Crystal record: Zn9Te2SeC9 (P-62m)

This crystal was modelled from Ca3SeC3 (P-6m2) by replacing 66.7% of the Se by Te in an ordered pattern, then replacing Ca by Zn.

How was it computed?
The geometry is from r2SCAN (VASP, 520 eV cutoff) under symmetry constraints. Values from PBEsol (VASP) follow a separate relaxation.

Computing times, on virtual CPUs of a shared AMD EPYC server
Method | k-points | One run
r2SCAN (VASP) | 6×6×4 | 4.2 min on 12 CPUs
PBEsol (VASP) | 6×6×4 | 3.3 min on 2 CPUs
SCAN+rVV10 (VASP) | 6×6×4 | 29 min on 2 CPUs
rSCAN (VASP) | 6×6×4 | 29 min on 2 CPUs
HSE06 (VASP) | 3×3×2 | 18 min on 16 CPUs
One run is the wall time to compute the 21-atom cell from scratch, at fixed geometry with those k-points, plus any analysis of its bands, orbitals and charges, which differs between methods.

A machine-learned potential finds that this structure, once disturbed, distorts and gains at least 349 meV per atom. The formation energy's elemental references include diamond-cubic C. The density of states is a broadened average over interpolated bands, and can be 20% or more from the value at the Fermi level itself.

What does the calculation predict?
Formation energy (eV/atom): r2SCAN gives 0.721, PBEsol gives 0.800
Volume per atom (Å³): r2SCAN gives 13.76, PBEsol gives 13.36
Density of states within 0.4 eV of E_F (states/eV per atom): r2SCAN gives 0.30, PBEsol gives 0.33

It has no band gap in r2SCAN, and the states at the Fermi level are mainly Te p, Zn s and C p.

What is known of its stability?
At 0 K, the machine-learned potential SevenNet-l3i5 finds it unstable, with imaginary vibration at the zone centre (down to 161i cm⁻¹). In r2SCAN it is unstable against its elements.

Where are the atoms?
The crystal is hexagonal (P-62m). Its primitive cell in extended XYZ format, in Å:
21
Lattice="0 6.2184 0 -5.3853 -3.1092 0 0 0 8.6316" pbc="T T T"
C -3.575 4.137 0
C -1.795 1.054 0
C -0.015 4.137 0
C -3.567 4.132 1.374
C -1.795 1.064 1.374
C -0.024 4.132 1.374
C -3.567 4.132 7.257
C -1.795 1.064 7.257
C -0.024 4.132 7.257
Zn 0 0 0
Zn -3.59 0 0
Zn -1.795 3.109 0
Zn -0.101 2.131 2.428
Zn -3.489 2.131 2.428
Zn -1.795 5.066 2.428
Zn -0.101 2.131 6.204
Zn -3.489 2.131 6.204
Zn -1.795 5.066 6.204
Te 0 0 4.316
Te -3.59 0 4.316
Se -1.795 3.109 4.316